Relaxed structures: Na3Ag2Cl5

Films of Na3Ag2Cl5 with (11-20) faces were cut to different thicknesses. Each has the bulk's composition, and bare surfaces. Indices refer to the conventional cell of the ordered crystal (R-3m). On the cubic axes of the simpler crystal in which Na and Ag aren't told apart, (11-20) is of the type {110}. The in-plane lattice was held at the bulk's, and all atoms relaxed.

The (11-20) surface of Na3Ag2Cl5 (R-3m), 4.0 Å film, relaxed in PBE (VASP):
20
Lattice="16.2487 0.0001 0 -1.0009 6.9106 0 0 0 15.017" pbc="T T F"
Cl 6.209 1.68 6.326
Cl 12.611 2.338 6.322
Cl 2.637 4.573 6.322
Cl 9.039 5.231 6.326
Cl 0 0 6.517
Na 1.351 2.256 6.936
Na 13.897 4.655 6.936
Na 8.124 0 7.186
Ag 11.354 0.306 7.31
Ag 3.894 6.605 7.31
Ag 4.395 3.15 7.707
Ag 10.853 3.761 7.707
Na 7.624 3.455 7.831
Na 14.397 1.2 8.081
Na 0.85 5.711 8.081
Cl -0.5 3.455 8.5
Cl 3.137 1.117 8.695
Cl 9.539 1.776 8.691
Cl 5.708 5.135 8.691
Cl 12.111 5.793 8.695

The (11-20) surface of Na3Ag2Cl5 (R-3m), 6.1 Å film, relaxed in PBE (VASP):
30
Lattice="16.2487 0.0001 0 -1.0009 6.9106 0 0 0 17.034" pbc="T T F"
Na 8.124 0 6.525
Cl 12.624 0.9 6.506
Cl 5.961 2.308 6.478
Cl -0.5 3.455 6.49
Cl 9.287 4.603 6.478
Cl 2.624 6.011 6.506
Na 1.414 1.478 6.595
Ag 10.954 2.749 6.636
Ag 4.294 4.162 6.636
Na 13.834 5.433 6.595
Cl 0 0 8.517
Ag 4.838 0.695 8.517
Cl 9.385 1.263 8.517
Na 14.234 2.127 8.517
Cl 2.805 2.607 8.517
Na 7.624 3.455 8.517
Cl 12.443 4.304 8.517
Na 1.014 4.784 8.517
Cl 5.862 5.648 8.517
Ag 10.41 6.216 8.517
Na 1.414 1.478 10.439
Ag 10.954 2.749 10.398
Ag 4.294 4.162 10.398
Na 13.834 5.433 10.439
Na 8.124 0 10.509
Cl 12.624 0.9 10.528
Cl -0.5 3.455 10.544
Cl 2.624 6.011 10.528
Cl 5.961 2.308 10.556
Cl 9.287 4.603 10.556

The (11-20) surface of Na3Ag2Cl5 (R-3m), 8.1 Å film, relaxed in PBE (VASP):
40
Lattice="16.2487 0.0001 0 -1.0009 6.9106 0 0 0 19.051" pbc="T T F"
Cl 12.657 0.92 6.39
Cl 5.989 2.286 6.42
Cl 9.258 4.625 6.42
Cl 2.591 5.991 6.39
Cl -0.5 3.455 6.493
Na 8.124 0 6.655
Na 1.48 1.501 6.695
Ag 10.955 2.761 6.711
Ag 4.293 4.149 6.711
Na 13.767 5.41 6.695
Ag 4.793 0.674 8.243
Ag 10.454 6.237 8.243
Cl 0 0 8.404
Na 14.262 2.094 8.358
Na 7.624 3.455 8.37
Na 0.986 4.817 8.358
Cl 9.503 1.289 8.562
Cl 5.745 5.622 8.562
Cl 2.884 2.677 8.654
Cl 12.363 4.233 8.654
Cl 12.864 0.778 10.397
Cl 2.384 6.133 10.397
Cl 6.245 2.167 10.489
Cl 9.003 4.744 10.489
Cl -0.5 3.455 10.647
Na 8.124 0 10.682
Na 1.486 1.361 10.693
Na 13.762 5.549 10.693
Ag 10.955 2.782 10.808
Ag 4.293 4.129 10.808
Ag 4.794 0.694 12.34
Ag 10.454 6.217 12.34
Na 14.268 1.955 12.356
Na 7.624 3.455 12.396
Na 0.98 4.956 12.356
Cl 0 0 12.558
Cl 9.759 1.169 12.631
Cl 5.489 5.741 12.631
Cl 3.091 2.535 12.661
Cl 12.156 4.375 12.661
